Orthorhombic Zr2NTe from first principles

Zr2NTe was built from Hf2NS (Pmm2; itself made from TaS by substitution) by replacing S by Te, then replacing Hf by Zr.

GPAW relaxed the cell in PBE, with GPAW's PBE PAW data sets, plane waves to 850 eV, Gaussian smearing of 0.1 eV. A copy was also relaxed with the machine-learned potential SevenNet-l3i5 and LDA (VASP).

Computing times, on virtual CPUs of a shared server
Method | k-points | One run
PBE (GPAW) | 11×12×6 | 87 s on 8 CPUs
LDA (VASP) | 11×12×6 | not given
LAK (VASP) | 11×12×6 | not given
SevenNet-l3i5 | n/a | 1 s on 1 CPU
One run is the wall time to compute the 4-atom cell from scratch, at fixed geometry with those k-points, plus any analysis of its bands, orbitals and charges, which differs between methods.

The density of states is a broadened average over interpolated bands, and can be 20% or more from the value at the Fermi level itself. In a related crystal, the mean Fermi velocity still moved on a denser k-mesh. The Fermi velocity is from interpolated bands, which at times puts it 10 to 20% too low.

Orthorhombic, Pmm2 (No. 25), with a = 3.276 Å, b = 3.426 Å, c = 6.539 Å
N 1d (1/2, 1/2, 0.500)
Te 1c (1/2, 0, 0.985)
Zr 1a (0, 0, 0.610), 1b (0, 1/2, 0.239)

Property | Method and value
Formation energy (eV/atom) | PBE gives −0.819, SevenNet-l3i5 gives −0.882, LDA gives −1.057
Volume per atom (Å³) | PBE gives 18.35, SevenNet-l3i5 gives 18.69, LDA gives 17.47
Bulk modulus (GPa) | SevenNet-l3i5 gives 126
Density of states at E_F (states/eV per atom) | PBE gives 0.58, LDA gives 0.57
Highest phonon at Γ (cm⁻¹) | SevenNet-l3i5 gives 335
Mean Fermi velocity (10⁵ m/s) | PBE gives 2.9, LDA gives 3.0

It has no band gap in PBE, and the states at the Fermi level are mainly Zr d.

At 0 K, local-orbital PBE in the program CP2K finds almost no stiffness against one strain.